Relaxed structures from a DFT study of Ge on S's site in HfS2 (P-3m1)

They can include metastable forms and reference structures, such as a clean host or a free molecule. Learned potentials proposed many of the starting structures, and made any amorphous part.

A periodic cell (GeHf36S71, charge +1, atomic moments summing to 0.6 μB), relaxed in r2SCAN+rVV10:
108
Lattice="10.8913 -6.2881 -5.8801 0 12.5762 -5.8801 10.8913 6.2881 5.8801" pbc="T T T"
Ge 10.313 8.045 -9.669
S 9.184 7.409 -7.547
S 7.199 4.135 -7.375
S 5.36 7.325 -7.376
S 9.03 0.986 -7.282
S 12.648 0.986 -7.256
S 10.851 4.152 -7.336
S 14.478 4.157 -7.304
S 12.69 7.333 -7.332
S 16.295 7.303 -7.304
S 18.097 10.441 -7.294
S 3.541 10.486 -7.283
S 7.196 10.482 -7.333
S 10.873 10.485 -7.327
S 14.467 10.458 -7.294
S 10.821 -2.213 -7.117
Hf 7.136 6.225 -5.994
Hf 9.018 3.119 -5.913
Hf 12.652 3.113 -5.893
Hf 16.298 3.13 -5.861
Hf 10.901 6.254 -5.917
Hf 14.493 6.259 -5.881
Hf 18.108 6.258 -5.855
Hf 5.385 9.406 -5.91
Hf 12.668 9.418 -5.852
Hf 16.281 9.397 -5.862
Hf 9.047 9.474 -5.917
Hf 18.056 12.523 -5.859
Hf 7.195 12.561 -5.891
Hf 14.456 12.556 -5.861
Hf 7.184 -0.008 -5.815
Hf 10.808 -0.019 -5.788
Hf 14.489 0.033 -5.794
Hf 19.903 9.368 -5.838
Hf 21.69 12.425 -5.788
Hf 3.557 12.529 -5.792
S 9.004 5.288 -4.571
S 7.257 8.312 -4.57
S 5.432 5.244 -4.509
S 12.648 5.225 -4.465
S 10.807 8.343 -4.488
S 9.023 11.499 -4.461
S 12.664 -1.076 -4.376
S 8.988 -1.02 -4.367
S 7.202 2.124 -4.444
S 10.821 2.116 -4.43
S 14.454 2.095 -4.406
S 16.276 5.208 -4.424
S 3.614 8.33 -4.444
S 14.46 8.347 -4.432
S 18.07 8.33 -4.415
S 1.787 11.449 -4.368
S 19.82 11.423 -4.381
S 5.415 11.47 -4.432
S 12.636 11.506 -4.431
S 16.251 11.486 -4.423
S 5.35 1.045 -1.373
S 9.015 1.045 -1.421
S 12.65 1.043 -1.419
S 16.272 1.033 -1.406
S 3.592 4.182 -1.403
S 7.181 4.169 -1.397
S 10.821 4.182 -1.411
S 14.439 4.181 -1.405
S 18.055 4.178 -1.364
S 5.381 7.293 -1.396
S 9.011 7.309 -1.407
S 12.639 7.307 -1.417
S 16.273 7.299 -1.418
S 7.207 10.438 -1.413
S 10.828 10.449 -1.414
S 14.446 10.445 -1.444
S 9.016 13.566 -1.412
S 12.632 13.6 -1.422
S 10.82 16.701 -1.368
S 19.944 1.042 -1.303
S 1.667 1.063 -1.234
Hf 10.842 0.004 0.001
Hf 9.038 3.134 0.021
Hf 12.653 3.136 0.03
Hf 16.251 3.132 0.049
Hf 1.929 3.224 0.015
Hf 7.212 6.268 0.045
Hf 10.828 6.276 0.031
Hf 14.446 6.272 0.031
Hf 9.024 9.4 0.03
Hf 12.646 9.401 0.01
Hf 16.264 9.384 -0.029
Hf 10.827 12.535 0.03
Hf 14.435 12.551 -0.033
Hf 5.448 3.118 0.087
Hf 19.794 3.15 0.094
Hf 12.652 15.667 0.062
S 12.672 11.497 1.447
S 17.993 2.026 1.501
S 3.567 2.087 1.506
S 7.215 2.056 1.475
S 10.824 2.073 1.457
S 14.43 2.065 1.467
S 5.404 5.227 1.49
S 9.023 5.216 1.471
S 12.638 5.228 1.471
S 16.252 5.234 1.48
S 7.204 8.362 1.469
S 10.839 8.365 1.467
S 14.473 8.382 1.453
S 9.022 11.489 1.47
S 10.833 14.614 1.479

A periodic cell (GeHf18S35, charge +1, atomic moments summing to 0.6 μB), relaxed in r2SCAN+rVV10:
54
Lattice="10.8913 0 0 5.4457 9.4321 0 0 0 11.7602" pbc="T T T"
Hf 3.641 0.042 0.028
Hf 7.253 0.044 0.003
Hf 1.867 3.217 0.046
Hf 8.986 3.249 0.043
Hf 7.296 6.275 0.032
Hf 5.428 3.169 0.057
Hf 14.482 6.266 0.065
S 7.246 8.442 1.435
S 10.899 8.43 1.441
S 14.545 8.451 1.445
S 3.661 2.115 1.473
S 7.242 2.115 1.468
S 5.443 5.272 1.468
S 9.068 5.405 1.495
S 12.678 5.357 1.501
Ge 10.881 2.829 2.042
S 10.889 3.954 4.197
S 1.799 0.945 4.388
S 9.09 0.945 4.381
S 5.441 0.976 4.382
S 3.628 4.117 4.391
S 7.255 4.119 4.39
S 5.442 7.263 4.407
S 9.052 7.268 4.359
S 12.728 7.261 4.357
Hf 1.859 3.019 5.837
Hf 9.024 3.018 5.834
Hf 5.441 3.073 5.809
Hf 3.634 6.208 5.832
Hf 7.252 6.214 5.825
Hf 10.89 6.284 5.755
Hf 9.064 9.353 5.793
Hf 12.713 9.355 5.784
Hf 5.444 9.335 5.873
S 10.888 2.044 7.249
S 9.134 5.139 7.178
S 12.642 5.142 7.184
S 10.891 8.276 7.216
S 3.637 1.999 7.261
S 7.248 1.998 7.256
S 5.444 5.158 7.267
S 7.274 8.303 7.275
S 14.498 8.303 7.269
S 5.448 1.105 10.329
S 7.237 4.258 10.346
S 5.427 7.314 10.297
S 9.065 7.391 10.319
S 12.724 7.376 10.333
S 1.752 1.135 10.437
S 9.149 1.146 10.449
S 10.887 4.19 10.397
S 3.631 4.252 10.362
Hf 10.884 6.358 11.73
Hf 5.449 9.233 11.678

A periodic cell (GeHf36S71, charge +3, atomic moments summing to 0.5 μB), relaxed in r2SCAN+rVV10:
108
Lattice="10.8913 -6.2881 -5.8801 0 12.5762 -5.8801 10.8913 6.2881 5.8801" pbc="T T T"
Ge 10.941 8.392 -8.788
S 10.949 -2.123 -7.28
S 9.123 1.048 -7.261
S 12.775 1.047 -7.26
S 7.32 4.206 -7.281
S 14.574 4.206 -7.284
S 5.506 7.349 -7.28
S 9.2 7.388 -7.295
S 12.69 7.389 -7.3
S 16.389 7.351 -7.286
S 10.946 10.417 -7.286
S 3.674 10.488 -7.26
S 14.551 10.478 -7.25
S 18.223 10.488 -7.263
S 10.947 4.232 -7.247
S 7.343 10.479 -7.243
Hf 5.482 3.141 -5.864
Hf 3.665 6.29 -5.861
Hf 16.399 9.454 -5.851
Hf 10.948 0.01 -5.847
Hf 7.293 0.055 -5.79
Hf 14.605 0.057 -5.786
Hf 9.136 3.143 -5.848
Hf 12.759 3.144 -5.849
Hf 7.246 6.259 -5.836
Hf 14.649 6.262 -5.842
Hf 1.9 9.405 -5.786
Hf 19.996 9.404 -5.792
Hf 5.494 9.452 -5.844
Hf 3.688 12.587 -5.845
Hf 7.306 12.591 -5.842
Hf 14.592 12.588 -5.847
Hf 18.21 12.587 -5.846
Hf 10.947 6.258 -5.716
Hf 9.097 9.467 -5.71
Hf 12.797 9.468 -5.717
S 9.145 -1.123 -4.443
S 12.75 -1.122 -4.442
S 7.314 2.119 -4.393
S 10.948 2.092 -4.409
S 14.583 2.122 -4.393
S 5.501 5.248 -4.414
S 9.098 5.255 -4.4
S 12.8 5.256 -4.404
S 16.394 5.251 -4.418
S 3.698 8.385 -4.39
S 7.302 8.36 -4.397
S 10.949 8.393 -4.353
S 14.593 8.361 -4.403
S 18.195 8.386 -4.396
S 5.489 11.546 -4.405
S 16.406 11.544 -4.409
S 1.81 11.592 -4.434
S 9.153 11.569 -4.394
S 12.746 11.568 -4.396
S 20.084 11.59 -4.437
S 3.774 4.246 -1.451
S 18.125 4.246 -1.456
S 1.847 1.073 -1.406
S 5.499 1.072 -1.379
S 9.132 1.054 -1.397
S 12.764 1.056 -1.4
S 16.398 1.071 -1.383
S 20.05 1.072 -1.408
S 7.305 4.206 -1.385
S 10.948 4.208 -1.409
S 14.591 4.206 -1.391
S 5.496 7.33 -1.387
S 9.127 7.342 -1.39
S 12.771 7.343 -1.392
S 16.399 7.33 -1.389
S 7.323 10.49 -1.409
S 10.948 10.502 -1.389
S 14.573 10.49 -1.406
S 9.144 13.649 -1.387
S 12.752 13.651 -1.383
S 10.949 16.693 -1.448
Hf 2.033 3.242 -0.165
Hf 19.867 3.242 -0.167
Hf 10.95 0.09 0.043
Hf 9.136 3.178 0.02
Hf 12.763 3.179 0.019
Hf 10.95 6.306 0.036
Hf 5.522 9.432 0.013
Hf 9.14 9.439 0.037
Hf 12.755 9.437 0.037
Hf 7.337 12.58 0.015
Hf 5.557 3.153 0.091
Hf 16.34 3.151 0.084
Hf 7.332 6.306 0.063
Hf 14.565 6.303 0.062
Hf 10.948 12.576 0.065
S 3.611 2.135 1.444
S 18.284 2.134 1.441
S 7.334 2.103 1.491
S 10.951 2.109 1.468
S 14.565 2.1 1.486
S 9.142 5.243 1.478
S 12.757 5.243 1.479
S 5.508 5.252 1.501
S 16.391 5.25 1.497
S 7.312 8.407 1.476
S 10.947 8.393 1.472
S 14.583 8.404 1.477
S 9.118 11.538 1.476
S 12.774 11.536 1.479
S 10.948 14.684 1.499
Hf 10.949 6.128 5.724

A periodic cell (GeHf18S35, charge +3, atomic moments summing to 0.6 μB), relaxed in r2SCAN+rVV10:
54
Lattice="10.8913 0 0 5.4457 9.4321 0 0 0 11.7602" pbc="T T T"
Hf 14.531 6.322 0.049
Hf 5.458 9.272 0.007
Hf 5.464 3.131 0.056
Hf 7.283 6.32 0.06
S 3.583 2.13 1.401
S 7.337 2.115 1.398
S 5.454 5.234 1.444
S 9.108 5.184 1.391
S 12.706 5.181 1.391
S 10.906 8.391 1.396
S 7.318 8.376 1.46
S 14.483 8.379 1.458
Ge 10.866 1.476 2.616
S 1.687 1.145 4.299
S 5.438 1.089 4.336
S 9.185 1.135 4.301
S 9.06 7.367 4.348
S 3.612 4.227 4.403
S 7.27 4.228 4.4
S 10.887 4.212 4.389
S 5.441 7.409 4.419
S 12.708 7.369 4.35
Hf 3.67 0.003 5.757
Hf 5.442 3.187 5.803
Hf 7.244 6.323 5.801
Hf 10.882 6.316 5.752
Hf 14.524 6.323 5.803
Hf 12.637 9.43 5.769
Hf 9.071 3.256 5.9
Hf 12.7 3.256 5.905
Hf 10.882 0.003 5.972
S 3.603 2.081 7.199
S 7.279 2.082 7.198
S 5.438 5.273 7.246
S 7.307 8.449 7.243
S 10.877 8.437 7.201
S 14.461 8.448 7.244
S 10.886 2.14 7.292
S 9.084 5.32 7.264
S 12.683 5.324 7.263
S 3.73 4.246 10.237
S 7.188 4.243 10.248
S 5.455 1.078 10.308
S 10.903 4.141 10.339
S 5.461 7.315 10.333
S 9.071 7.337 10.308
S 12.741 7.33 10.299
S 1.73 1.07 10.415
S 9.182 1.068 10.416
Hf 2.019 3.277 11.551
Hf 8.906 3.269 11.562
Hf 10.903 6.303 11.723
Hf 9.099 9.431 11.719
Hf 12.701 9.419 11.703

A periodic cell (GeHf18S35, charge +3, atomic moments summing to 0.6 μB), relaxed in r2SCAN+rVV10:
54
Lattice="10.8913 0 0 5.4457 9.4321 0 0 0 11.7602" pbc="T T T"
Hf 10.917 6.279 0.006
Hf 5.475 9.257 0.024
Hf 9.122 9.4 0.005
Hf 5.485 3.099 0.127
Hf 3.651 6.289 0.119
Hf 7.314 6.288 0.13
S 7.367 2.086 1.448
S 9.135 5.142 1.441
S 12.712 5.145 1.444
S 10.925 8.362 1.446
S 3.596 2.099 1.455
S 5.477 5.214 1.514
S 7.33 8.364 1.507
S 14.503 8.368 1.506
Ge 10.858 1.371 2.617
S 1.675 1.148 4.304
S 5.428 1.094 4.343
S 9.178 1.139 4.307
S 9.04 7.37 4.347
S 12.709 7.372 4.347
S 3.598 4.231 4.407
S 7.26 4.231 4.405
S 10.877 4.214 4.39
S 5.429 7.416 4.426
Hf 10.873 6.331 5.742
Hf 3.65 0.015 5.76
Hf 7.193 0.004 5.77
Hf 5.43 3.193 5.811
Hf 7.233 6.326 5.813
Hf 14.514 6.324 5.817
Hf 9.064 3.262 5.904
Hf 12.686 3.26 5.91
Hf 10.868 0.008 5.98
S 3.59 2.09 7.209
S 7.271 2.087 7.203
S 10.869 8.441 7.197
S 10.874 2.146 7.305
S 5.426 5.272 7.261
S 9.084 5.33 7.267
S 12.663 5.332 7.267
S 7.298 8.447 7.26
S 14.451 8.443 7.263
S 3.75 4.212 10.311
S 7.206 4.213 10.317
S 12.761 7.303 10.349
S 1.758 1.039 10.442
S 9.188 1.032 10.429
S 5.472 1.056 10.355
S 10.926 4.113 10.377
S 5.479 7.271 10.391
S 9.087 7.312 10.351
Hf 2.023 3.234 11.61
Hf 8.945 3.225 11.609
Hf 12.715 9.395 11.741

A periodic cell (GeHf36S71, charge +3, atomic moments summing to 0.6 μB), relaxed in r2SCAN+rVV10:
108
Lattice="10.8913 -6.2881 -5.8801 0 12.5762 -5.8801 10.8913 6.2881 5.8801" pbc="T T T"
Ge 10.896 7.722 -9.089
S 9.192 7.385 -7.414
S 12.608 7.386 -7.415
S 9.083 1.021 -7.28
S 12.716 1.02 -7.283
S 7.271 4.166 -7.331
S 10.9 4.206 -7.29
S 14.53 4.168 -7.334
S 5.455 7.332 -7.341
S 16.345 7.333 -7.344
S 3.621 10.485 -7.284
S 7.289 10.488 -7.307
S 10.9 10.504 -7.306
S 14.513 10.489 -7.309
S 18.18 10.487 -7.284
S 10.899 -2.18 -7.208
Hf 9.091 3.126 -5.888
Hf 12.711 3.124 -5.891
Hf 7.197 6.231 -5.917
Hf 14.603 6.233 -5.92
Hf 5.466 9.432 -5.896
Hf 16.335 9.431 -5.898
Hf 10.901 -0.012 -5.841
Hf 7.233 0.067 -5.807
Hf 14.569 0.068 -5.813
Hf 10.901 6.255 -5.774
Hf 1.858 9.365 -5.813
Hf 19.943 9.366 -5.812
Hf 9.097 9.515 -5.824
Hf 12.705 9.514 -5.825
Hf 3.648 12.556 -5.833
Hf 18.154 12.555 -5.833
S 5.474 5.238 -4.471
S 16.327 5.238 -4.474
S 9.052 5.258 -4.466
S 12.75 5.255 -4.468
S 7.311 8.335 -4.512
S 14.49 8.335 -4.513
S 9.069 -1.102 -4.436
S 12.734 -1.101 -4.439
S 7.266 2.122 -4.42
S 10.902 2.092 -4.434
S 14.537 2.121 -4.424
S 3.685 8.345 -4.433
S 18.114 8.344 -4.435
S 10.901 8.387 -4.433
S 1.871 11.467 -4.367
S 5.471 11.51 -4.431
S 16.331 11.508 -4.431
S 19.929 11.467 -4.366
S 9.094 11.556 -4.428
S 12.707 11.556 -4.428
S 3.735 4.237 -1.479
S 18.067 4.236 -1.475
S 5.434 1.06 -1.39
S 9.079 1.07 -1.423
S 12.723 1.07 -1.422
S 16.367 1.061 -1.388
S 7.266 4.196 -1.403
S 10.902 4.202 -1.419
S 14.538 4.195 -1.399
S 5.459 7.311 -1.423
S 9.085 7.325 -1.415
S 12.719 7.325 -1.412
S 16.343 7.309 -1.418
S 7.281 10.459 -1.449
S 10.902 10.479 -1.419
S 14.521 10.459 -1.445
S 9.097 13.621 -1.422
S 12.704 13.619 -1.421
S 10.9 16.713 -1.375
S 1.724 1.053 -1.259
S 20.075 1.053 -1.26
Hf 2.048 3.266 -0.132
Hf 19.754 3.263 -0.128
Hf 7.261 0.007 -0.004
Hf 14.54 0.006 -0.003
Hf 10.901 0.055 -0.007
Hf 9.104 3.164 0.021
Hf 12.698 3.165 0.023
Hf 7.293 6.294 0.044
Hf 10.901 6.299 0.03
Hf 14.51 6.292 0.048
Hf 5.485 9.416 -0.026
Hf 9.095 9.421 0.01
Hf 12.706 9.42 0.013
Hf 16.316 9.414 -0.022
Hf 10.899 12.548 0.039
Hf 7.292 12.56 -0.031
Hf 14.509 12.56 -0.029
Hf 5.537 3.143 0.076
Hf 16.266 3.142 0.082
Hf 10.899 18.641 0.073
S 9.063 11.518 1.447
S 12.735 11.519 1.448
S 3.603 2.13 1.453
S 7.289 2.084 1.475
S 10.9 2.105 1.461
S 14.511 2.082 1.477
S 18.199 2.128 1.457
S 5.464 5.249 1.475
S 9.093 5.243 1.472
S 12.707 5.242 1.475
S 16.338 5.247 1.481
S 7.265 8.398 1.454
S 10.9 8.387 1.461
S 14.536 8.398 1.458
S 10.9 14.639 1.479

A periodic cell (GeHf18S35, charge +1, atomic moments summing to 0.6 μB), relaxed in r2SCAN+rVV10:
54
Lattice="10.8913 0 0 5.4457 9.4321 0 0 0 11.7602" pbc="T T T"
Hf 12.84 9.351 0.041
Hf 1.993 3.111 0.078
Hf 5.509 3.067 0.098
Hf 3.74 6.213 0.084
Hf 11.024 6.227 0.06
Hf 7.364 6.262 0.077
Hf 5.58 9.245 0.05
S 3.787 1.975 1.519
S 7.42 2.029 1.485
S 5.555 5.172 1.5
S 9.202 5.166 1.47
S 12.821 5.205 1.496
S 7.466 8.27 1.512
S 11.018 8.326 1.465
S 14.619 8.305 1.496
Ge 11.474 1.689 2.06
S 1.598 1.218 4.242
S 5.366 1.153 4.404
S 8.976 1.165 4.426
S 3.546 4.277 4.438
S 10.777 4.273 4.428
S 5.356 7.414 4.436
S 8.985 7.4 4.403
S 12.622 7.417 4.426
S 7.176 4.274 4.457
Hf 3.6 0.05 5.796
Hf 7.178 0.091 5.83
Hf 10.796 6.362 5.833
Hf 10.75 0.071 5.867
Hf 5.355 3.234 5.875
Hf 8.973 3.241 5.917
Hf 12.6 3.283 5.872
Hf 7.171 6.375 5.869
Hf 14.431 6.375 5.853
S 3.492 2.136 7.227
S 7.182 8.535 7.226
S 7.159 2.16 7.306
S 10.825 2.164 7.288
S 5.352 5.331 7.304
S 8.992 5.346 7.314
S 12.601 5.34 7.293
S 10.771 8.487 7.252
S 14.417 8.481 7.291
S 7.333 4.127 10.349
S 1.887 1.006 10.429
S 5.581 0.997 10.37
S 3.773 4.102 10.398
S 5.581 7.216 10.378
S 9.197 7.25 10.353
S 12.838 7.262 10.366
S 9.283 1.019 10.482
S 11.023 4.044 10.469
Hf 9.018 3.193 11.736
Hf 9.218 9.342 11.749

A periodic cell (GeHf18S35, charge +4), relaxed in HSE06:
54
Lattice="10.8913 0 0 5.4457 9.4321 0 0 0 11.7602" pbc="T T T"
Hf 5.44 3.125 0.133
Hf 14.501 6.297 0.138
Hf 7.284 6.304 0.159
S 3.536 2.123 1.441
S 7.365 2.119 1.417
S 9.101 5.13 1.42
S 12.679 5.146 1.438
S 10.89 8.387 1.431
S 7.173 8.465 1.418
S 14.595 8.468 1.414
S 5.443 5.241 1.524
Ge 10.896 2.104 3.035
S 1.724 1.105 4.386
S 5.449 1.054 4.377
S 9.179 1.102 4.381
S 10.9 4.086 4.39
S 7.306 4.164 4.45
S 9.079 7.331 4.375
S 12.715 7.328 4.374
S 5.45 7.378 4.447
S 3.594 4.164 4.452
Hf 5.448 3.158 5.837
Hf 3.646 6.278 5.83
Hf 7.255 6.279 5.824
Hf 10.899 6.328 5.8
Hf 9.122 9.407 5.796
Hf 12.666 9.403 5.794
Hf 1.865 3.168 6.026
Hf 9.033 3.165 6.017
Hf 5.447 9.378 6.013
S 10.895 8.383 7.229
S 3.66 2.032 7.287
S 7.245 2.029 7.281
S 5.45 5.24 7.275
S 9.123 5.286 7.283
S 12.674 5.29 7.289
S 7.329 8.395 7.28
S 14.461 8.396 7.279
S 10.897 2.093 7.353
S 9.112 1.072 10.337
S 3.746 4.261 10.29
S 7.129 4.269 10.298
S 5.444 7.18 10.295
S 1.767 1.085 10.357
S 5.436 1.095 10.364
S 10.897 4.132 10.36
S 9.044 7.32 10.377
S 12.739 7.309 10.365
Hf 8.882 3.255 11.529
Hf 5.442 9.21 11.521
Hf 2.013 3.26 11.555
Hf 12.691 9.425 11.738
Hf 3.637 0 11.756
Hf 10.892 6.299 11.757

A periodic cell (GeHf18S35, charge +3, net moment 1 μB), relaxed in HSE06:
54
Lattice="10.8913 0 0 5.4457 9.4321 0 0 0 11.7602" pbc="T T T"
Hf 5.454 3.122 0.114
Hf 7.282 6.305 0.143
Hf 14.51 6.308 0.127
S 3.54 2.103 1.431
S 7.37 2.101 1.426
S 9.111 5.134 1.415
S 12.67 5.15 1.432
S 10.894 8.383 1.43
S 7.191 8.469 1.416
S 14.581 8.476 1.427
S 5.446 5.237 1.518
Ge 10.89 2.094 2.927
S 1.732 1.104 4.397
S 5.444 1.056 4.39
S 9.161 1.101 4.403
S 10.894 4.099 4.409
S 9.074 7.332 4.383
S 12.713 7.329 4.382
S 5.447 7.372 4.449
S 3.599 4.171 4.455
S 7.297 4.17 4.456
Hf 3.639 6.281 5.842
Hf 7.257 6.282 5.836
Hf 10.894 6.317 5.803
Hf 9.11 9.41 5.809
Hf 12.672 9.407 5.802
Hf 5.447 3.156 5.851
Hf 1.85 3.169 6.004
Hf 9.042 3.166 6.006
Hf 5.445 9.388 5.994
S 10.892 8.382 7.238
S 3.653 2.042 7.291
S 7.243 2.036 7.288
S 5.447 5.245 7.282
S 9.113 5.288 7.294
S 12.677 5.289 7.295
S 7.316 8.394 7.289
S 14.467 8.394 7.285
S 10.895 2.092 7.354
S 1.795 1.066 10.318
S 9.085 1.052 10.295
S 3.73 4.248 10.327
S 7.158 4.244 10.318
S 10.897 4.158 10.322
S 5.438 7.218 10.323
S 5.443 1.083 10.355
S 9.046 7.314 10.366
S 12.739 7.312 10.361
Hf 8.943 3.217 11.547
Hf 5.444 9.288 11.546
Hf 1.96 3.225 11.566
Hf 12.697 9.426 11.744
Hf 10.896 6.3 11.756
Hf 9.091 9.426 11.752

A periodic cell (GeHf18S35, charge +2), relaxed in HSE06:
54
Lattice="10.8913 0 0 5.4457 9.4321 0 0 0 11.7602" pbc="T T T"
Hf 10.916 6.262 0.008
Hf 9.116 9.383 0.003
Hf 5.497 3.095 0.112
Hf 3.676 6.279 0.082
Hf 7.309 6.272 0.101
Hf 5.488 9.243 0.17
S 12.717 5.155 1.44
S 10.929 8.345 1.437
S 3.613 2.076 1.461
S 7.341 2.051 1.476
S 5.481 5.197 1.504
S 9.15 5.17 1.469
S 7.406 8.301 1.532
S 14.438 8.288 1.523
Ge 10.832 1.363 2.489
S 5.419 1.135 4.315
S 1.647 1.206 4.25
S 9.18 1.185 4.263
S 9.033 7.379 4.336
S 12.698 7.38 4.335
S 10.868 4.234 4.383
S 3.592 4.255 4.404
S 7.25 4.258 4.404
S 5.423 7.426 4.407
Hf 3.634 0.043 5.706
Hf 7.194 0.034 5.716
Hf 10.865 6.349 5.74
Hf 5.422 3.217 5.805
Hf 7.227 6.355 5.811
Hf 14.506 6.354 5.811
Hf 10.864 0.05 5.898
Hf 9.061 3.279 5.886
Hf 12.67 3.274 5.889
S 3.579 2.099 7.182
S 7.265 2.099 7.179
S 7.287 8.496 7.214
S 10.859 8.484 7.153
S 14.447 8.491 7.213
S 10.864 2.161 7.285
S 5.419 5.299 7.253
S 9.074 5.35 7.256
S 12.657 5.352 7.253
S 3.74 4.165 10.312
S 9.095 7.297 10.33
S 12.76 7.289 10.334
S 5.479 1.039 10.358
S 10.922 4.098 10.389
S 7.258 4.164 10.358
S 5.491 7.288 10.416
S 1.731 1.012 10.494
S 9.227 1.016 10.507
Hf 2.008 3.223 11.652
Hf 8.997 3.198 11.711
Hf 12.727 9.375 11.742

A periodic cell (GeHf18S35, charge +1, net moment 1 μB), relaxed in HSE06:
54
Lattice="10.8913 0 0 5.4457 9.4321 0 0 0 11.7602" pbc="T T T"
Hf 5.372 3.078 0.09
Hf 8.867 3.111 0.085
Hf 7.139 6.224 0.102
Hf 10.743 6.222 0.062
Hf 14.425 6.268 0.088
Hf 8.932 9.348 0.058
Hf 16.193 9.276 0.057
S 3.472 2.046 1.48
S 7.071 1.967 1.511
S 12.579 5.146 1.474
S 5.319 5.177 1.514
S 8.956 5.213 1.514
S 7.16 8.315 1.509
S 10.766 8.322 1.468
S 14.314 8.299 1.504
Ge 10.295 1.756 2.073
S 9.331 1.164 4.236
S 1.951 1.114 4.423
S 5.55 1.099 4.398
S 7.379 4.23 4.438
S 11.046 4.213 4.424
S 12.836 7.347 4.399
S 5.574 7.361 4.434
S 9.192 7.371 4.426
S 3.75 4.219 4.457
Hf 3.746 0.043 5.837
Hf 7.318 0.001 5.787
Hf 11.014 6.312 5.825
Hf 0.177 0.024 5.854
Hf 1.954 3.184 5.919
Hf 5.572 3.178 5.874
Hf 9.216 3.228 5.867
Hf 3.759 6.321 5.869
Hf 7.388 6.322 5.854
S 7.435 2.082 7.223
S 14.63 8.488 7.212
S 3.768 2.111 7.312
S 10.988 2.112 7.287
S 5.574 5.274 7.305
S 9.217 5.283 7.293
S 12.818 5.296 7.305
S 7.398 8.429 7.291
S 11.047 8.434 7.25
S 3.546 4.15 10.326
S 5.296 1.002 10.367
S 8.991 1.014 10.43
S 7.11 4.133 10.404
S 5.313 7.238 10.391
S 12.581 7.241 10.364
S 8.937 7.267 10.366
S 1.608 1.019 10.474
S 10.751 4.035 10.486
Hf 1.885 3.191 11.717
Hf 12.545 9.344 11.737

A periodic cell (GeHf18S35, net moment 2 μB), relaxed in HSE06:
54
Lattice="10.8913 0 0 5.4457 9.4321 0 0 0 11.7602" pbc="T T T"
Hf 5.449 3.136 0.041
Hf 3.64 6.276 0.027
Hf 7.278 6.287 0.016
Hf 10.89 6.301 0.02
Hf 9.087 9.419 0.016
S 7.298 2.095 1.437
S 12.711 5.244 1.443
S 9.091 5.27 1.447
S 7.301 8.367 1.442
S 10.919 8.397 1.442
S 14.536 8.39 1.427
S 3.627 2.088 1.452
S 5.461 5.238 1.455
Ge 10.867 2.037 1.75
S 1.79 1.07 4.422
S 5.443 1.068 4.414
S 9.096 1.072 4.416
S 3.624 4.202 4.436
S 7.259 4.2 4.436
S 10.889 4.182 4.425
S 9.066 7.344 4.414
S 12.712 7.342 4.413
S 5.442 7.35 4.436
Hf 3.632 0.011 5.836
Hf 7.257 0.009 5.83
Hf 10.89 6.304 5.837
Hf 10.888 0.006 5.881
Hf 5.44 3.157 5.862
Hf 9.069 3.158 5.88
Hf 12.707 3.157 5.883
Hf 7.258 6.299 5.857
Hf 14.52 6.298 5.861
S 3.631 2.092 7.29
S 7.254 2.091 7.285
S 10.888 2.107 7.305
S 5.443 5.25 7.294
S 9.083 5.259 7.287
S 12.693 5.261 7.29
S 7.269 8.399 7.287
S 10.891 8.398 7.267
S 14.504 8.399 7.287
S 1.828 1.052 10.341
S 5.458 1.061 10.341
S 3.637 4.178 10.348
S 7.245 4.202 10.335
S 10.91 4.2 10.335
S 5.465 7.292 10.319
S 9.091 7.342 10.324
S 12.728 7.332 10.338
S 9.115 1.064 10.353
Hf 9.056 3.194 11.724
Hf 5.475 9.357 11.708
Hf 12.721 9.431 11.748
Hf 1.826 3.151 11.756

A periodic cell (GeHf18S35, charge -1, net moment 1 μB), relaxed in HSE06:
54
Lattice="10.8913 0 0 5.4457 9.4321 0 0 0 11.7602" pbc="T T T"
Hf 10.887 6.278 0.011
Hf 9.067 9.428 0.014
Hf 12.604 3.088 0.065
S 3.643 2.087 1.44
S 7.276 2.102 1.426
S 5.452 5.238 1.414
S 9.069 5.27 1.429
S 12.708 5.257 1.436
S 7.279 8.353 1.421
S 10.91 8.391 1.428
S 14.539 8.38 1.416
Ge 10.883 2.07 1.781
S 1.794 1.069 4.442
S 5.452 1.069 4.419
S 9.114 1.074 4.438
S 3.633 4.204 4.446
S 7.274 4.202 4.441
S 10.898 4.189 4.449
S 9.077 7.345 4.43
S 12.722 7.345 4.427
S 5.452 7.356 4.446
Hf 3.638 0.018 5.841
Hf 7.271 0.017 5.834
Hf 0.009 0.009 5.898
Hf 1.823 3.155 5.892
Hf 5.453 3.159 5.866
Hf 9.081 3.16 5.891
Hf 3.642 6.301 5.875
Hf 7.265 6.299 5.867
Hf 10.901 6.304 5.859
S 3.649 2.099 7.295
S 7.259 2.096 7.292
S 10.897 2.11 7.32
S 5.454 5.248 7.301
S 9.086 5.264 7.301
S 12.712 5.262 7.301
S 7.284 8.392 7.298
S 10.9 8.404 7.279
S 14.509 8.397 7.298
S 1.85 1.04 10.318
S 5.453 1.043 10.327
S 9.062 1.041 10.316
S 3.596 4.161 10.346
S 7.268 4.181 10.313
S 10.902 4.221 10.316
S 5.449 7.327 10.302
S 9.092 7.344 10.314
S 12.709 7.341 10.324
Hf 0.014 0.005 11.728
Hf 5.431 3.141 11.743
Hf 3.626 6.262 11.738
Hf 7.266 6.279 11.718
Hf 7.282 0.006 11.753
Hf 9.109 3.144 11.757
